Relaxed structures: NbTe2

A uniaxial stress strained NbTe2 along [1-100]. Positive strain is tensile. The atoms and the rest of the lattice relaxed, so that the only stress is the imposed one.

NbTe2 (P-3m1), relaxed in vdW-DF-cx (VASP):
{"group": "P-3m1", "cell": {"a": 3.649, "c": 6.693}, "sites": [["Nb", "1a", 0, 0, 0], ["Te", "2d", "1/3", "2/3", 0.275]]}

NbTe2 (P-3m1), relaxed in BEEF-vdW (VASP):
{"group": "P-3m1", "cell": {"a": 3.698, "c": 7.174}, "sites": [["Nb", "1a", 0, 0, 0], ["Te", "2d", "1/3", "2/3", 0.2574]]}

NbTe2 (P-3m1), relaxed in rev-vdW-DF2 (CP2K):
{"group": "P-3m1", "cell": {"a": 3.73, "c": 6.926}, "sites": [["Nb", "1a", 0, 0, 0], ["Te", "2d", "1/3", "2/3", 0.2643]]}

NbTe2 (P-3m1), -0.5% uniaxial strain along [1-100], relaxed in r2SCAN+D3(BJ) (our DFT code):
{"group": "C2/m", "cell": {"a": 6.356, "b": 3.692, "c": 6.862, "beta": 90.14}, "sites": [["Nb", "2a", 0, 0, 0], ["Te", "4i", 0.1667, 0.5, 0.2646]]}

NbTe2 (P-3m1), -0.5% uniaxial strain along [1-100], relaxed in rVV10 (our DFT code):
{"group": "C2/m", "cell": {"a": 6.448, "b": 3.746, "c": 6.928, "beta": 90.16}, "sites": [["Nb", "2a", 0, 0, 0], ["Te", "4i", 0.1668, 0.5, 0.2667]]}

NbTe2 (P-3m1), -0.5% uniaxial strain along [1-100], relaxed in HSE06+D3(BJ) (our DFT code):
{"group": "C2/m", "cell": {"a": 6.181, "b": 3.592, "c": 6.461, "beta": 90.14}, "sites": [["Nb", "2a", 0, 0, 0], ["Te", "4i", 0.1666, 0.5, 0.2816]]}

NbTe2 (P-3m1), -0.5% uniaxial strain along [1-100], relaxed in rev-vdW-DF2 (CP2K):
{"group": "C2/m", "cell": {"a": 6.428, "b": 3.734, "c": 6.936, "beta": 90.17}, "sites": [["Nb", "2a", 0, 0, 0], ["Te", "4i", 0.1668, 0.5, 0.2644]]}

NbTe2 (P-3m1), -1% uniaxial strain along [1-100], relaxed in r2SCAN+D3(BJ) (our DFT code):
{"group": "C2/m", "cell": {"a": 6.324, "b": 3.696, "c": 6.873, "beta": 90.32}, "sites": [["Nb", "2a", 0, 0, 0], ["Te", "4i", 0.1669, 0.5, 0.2646]]}

NbTe2 (P-3m1), -1% uniaxial strain along [1-100], relaxed in rVV10 (our DFT code):
{"group": "C2/m", "cell": {"a": 6.416, "b": 3.75, "c": 6.94, "beta": 90.33}, "sites": [["Nb", "2a", 0, 0, 0], ["Te", "4i", 0.167, 0.5, 0.2667]]}

NbTe2 (P-3m1), -1% uniaxial strain along [1-100], relaxed in HSE06+D3(BJ) (our DFT code):
{"group": "C2/m", "cell": {"a": 6.15, "b": 3.597, "c": 6.473, "beta": 90.29}, "sites": [["Nb", "2a", 0, 0, 0], ["Te", "4i", 0.1666, 0.5, 0.2815]]}

NbTe2 (P-3m1), -1% uniaxial strain along [1-100], relaxed in rev-vdW-DF2 (CP2K):
{"group": "C2/m", "cell": {"a": 6.396, "b": 3.739, "c": 6.947, "beta": 90.35}, "sites": [["Nb", "2a", 0, 0, 0], ["Te", "4i", 0.1671, 0.5, 0.2644]]}

NbTe2 (P-3m1), -1.5% uniaxial strain along [1-100], relaxed in r2SCAN+D3(BJ) (our DFT code):
{"group": "C2/m", "cell": {"a": 6.292, "b": 3.7, "c": 6.885, "beta": 90.5}, "sites": [["Nb", "2a", 0, 0, 0], ["Te", "4i", 0.1672, 0.5, 0.2646]]}

NbTe2 (P-3m1), -1.5% uniaxial strain along [1-100], relaxed in rVV10 (our DFT code):
{"group": "C2/m", "cell": {"a": 6.384, "b": 3.755, "c": 6.952, "beta": 90.49}, "sites": [["Nb", "2a", 0, 0, 0], ["Te", "4i", 0.1671, 0.5, 0.2667]]}

NbTe2 (P-3m1), -1.5% uniaxial strain along [1-100], relaxed in vdW-DF-cx (VASP):
{"group": "C2/m", "cell": {"a": 6.226, "b": 3.662, "c": 6.734, "beta": 90.47}, "sites": [["Nb", "2a", 0, 0, 0], ["Te", "4i", 0.1669, 0.5, 0.2747]]}

NbTe2 (P-3m1), -1.5% uniaxial strain along [1-100], relaxed in BEEF-vdW (VASP):
{"group": "C2/m", "cell": {"a": 6.309, "b": 3.709, "c": 7.216, "beta": 90.51}, "sites": [["Nb", "2a", 0, 0, 0], ["Te", "4i", 0.1673, 0.5, 0.2573]]}

NbTe2 (P-3m1), -1.5% uniaxial strain along [1-100], relaxed in HSE06+D3(BJ) (our DFT code):
{"group": "C2/m", "cell": {"a": 6.119, "b": 3.602, "c": 6.484, "beta": 90.44}, "sites": [["Nb", "2a", 0, 0, 0], ["Te", "4i", 0.1667, 0.5, 0.2815]]}

NbTe2 (P-3m1), -1.5% uniaxial strain along [1-100], relaxed in rev-vdW-DF2 (CP2K):
{"group": "C2/m", "cell": {"a": 6.364, "b": 3.743, "c": 6.959, "beta": 90.54}, "sites": [["Nb", "2a", 0, 0, 0], ["Te", "4i", 0.1673, 0.5, 0.2644]]}

NbTe2 (P-3m1), -1.5% uniaxial strain along [1-100], other dimensions held, relaxed in r2SCAN+D3(BJ) (our DFT code):
{"group": "C2/m", "cell": {"a": 6.292, "b": 3.688, "c": 6.851, "beta": 90.0}, "sites": [["Nb", "2a", 0, 0, 0], ["Te", "4i", 0.1653, 0.5, 0.734]]}

NbTe2 (P-3m1), -1.5% uniaxial strain along [1-100], other dimensions held, relaxed in rVV10 (our DFT code):
{"group": "C2/m", "cell": {"a": 6.384, "b": 3.742, "c": 6.916, "beta": 90.0}, "sites": [["Nb", "2a", 0, 0, 0], ["Te", "4i", 0.1652, 0.5, 0.7318]]}

NbTe2 (P-3m1), -1.5% uniaxial strain along [1-100], other dimensions held, relaxed in HSE06+D3(BJ) (our DFT code):
{"group": "C2/m", "cell": {"a": 6.119, "b": 3.587, "c": 6.449, "beta": 90.0}, "sites": [["Nb", "2a", 0, 0, 0], ["Te", "4i", 0.1653, 0.5, 0.717]]}

NbTe2 (P-3m1), -1.5% uniaxial strain along [1-100], other dimensions held, relaxed in rev-vdW-DF2 (CP2K):
{"group": "C2/m", "cell": {"a": 6.364, "b": 3.73, "c": 6.925, "beta": 90.0}, "sites": [["Nb", "2a", 0, 0, 0], ["Te", "4i", 0.1652, 0.5, 0.7342]]}
